Trigonal Y2Hf3C4P from first principles

This crystal was derived from Sc2Hf3C4N (R3m; itself made from HfC by substitution) by replacing N by P, then replacing Sc by Y.

VASP relaxed the cell in PBEsol, with PBE PAW potentials (C, P, Y_sv, Hf_pv), a 520 eV cutoff, Gaussian smearing of 0.1 eV. A copy was also relaxed with the machine-learned potential PET-MAD-S 1.6.

Computing times, on virtual CPUs of a shared server
Method | k-points | One run
PBEsol (VASP) | 12×12×12 | 3 min on 16 CPUs
PET-MAD-S 1.6 | n/a | under 1 s on 1 CPU
One run is the wall time to compute the 10-atom cell from scratch, at fixed geometry with those k-points, plus any analysis of its bands, orbitals and charges, which differs between methods.

The density of states is a broadened average over interpolated bands, and can be 20% or more from the value at the Fermi level itself. The formation energy's elemental references include diamond-cubic C and orthorhombic P.

Property | PBEsol | PET-MAD-S 1.6
Formation energy (eV/atom) | −0.809 | −0.921
Volume per atom (Å³) | 14.50 | 14.99
Bulk modulus (GPa) | n/a | 146
Density of states at E_F (states/eV per atom) | 0.28 | n/a

It has no band gap in PBEsol.

At 0 K, PET-MAD-S 1.6 finds no imaginary vibration in a supercell of 40 atoms.

The crystal is trigonal (R3m). Its primitive cell in extended XYZ format, in Å:
10
Lattice="1.6931 2.9325 0 -1.6931 2.9325 0 0 -1.955 14.5994" pbc="T T T"
C 0 3.91 1.295
C 0 1.955 7.597
C 0 3.91 10.169
C 0 0 13.288
P 0 0 4.196
Y 0 3.91 6.171
Y 0 1.955 11.72
Hf 0 3.91 14.467
Hf 0 1.955 2.468
Hf 0 0 8.925